Ag2GeSe2Te (Imm2)

This crystal was built from Cu2GeSe2Te (Imm2) by replacing Cu by Ag.

Structure relaxed by r2SCAN in our DFT code. Relaxed separately: PBEsol (our DFT code), the machine-learned potential PET-OMAD-S and the hybrid HSE06 (our DFT code).

Computing times, on virtual CPUs of a shared AMD EPYC server
Method | k-points | One run
r2SCAN (our DFT code) | 10×10×10 | 4.6 min on 2 CPUs
PBEsol (our DFT code) | 10×10×10 | 3.5 min on 1 CPU
HSE06 (our DFT code) | 10×10×10 | 2.3 min on 16 CPUs
PET-OMAD-S | n/a | under 1 s on 1 CPU
One run is the wall time to compute the 6-atom cell from scratch, at fixed geometry with those k-points, plus any analysis of its bands, orbitals and charges, which differs between methods.

The density of states is a broadened average over interpolated bands, and can be 20% or more from the value at the Fermi level itself.

Formation energy (eV/atom): r2SCAN gives −0.188, PBEsol gives −0.107, PET-OMAD-S gives −0.103, HSE06 gives −0.238
Volume per atom (Å³): r2SCAN gives 27.64, PBEsol gives 26.73, PET-OMAD-S gives 26.80, HSE06 gives 27.89
Bulk modulus (GPa): PBEsol gives 54, PET-OMAD-S gives 50
Density of states at E_F (states/eV per atom): r2SCAN gives 0.04, PBEsol gives 0.10
Shear modulus (GPa): PBEsol gives 14, PET-OMAD-S gives 12
Debye temperature from elasticity (K): PBEsol gives 175, PET-OMAD-S gives 159
Highest phonon at Γ (cm⁻¹): r2SCAN gives 282, PBEsol gives 271, PET-OMAD-S gives 271

It has no band gap in r2SCAN. GAM in the program VASP disagrees on the volume per atom, giving 30.75 Å³.

At 0 K, r2SCAN finds no imaginary vibration at the zone centre.

data_Ag2GeSe2Te
_symmetry_space_group_name_H-M 'Imm2'
_symmetry_Int_Tables_number 44
_cell_length_a 4.231
_cell_length_b 12.473
_cell_length_c 6.285
_cell_angle_alpha 90
_cell_angle_beta 90
_cell_angle_gamma 90
loop_
_atom_site_label
_atom_site_fract_x
_atom_site_fract_y
_atom_site_fract_z
Ag1 0 0.3304 0.0024
Ge1 0 0 0.0609
Se1 0 0.1606 0.254
Te1 0 0.5 0.2938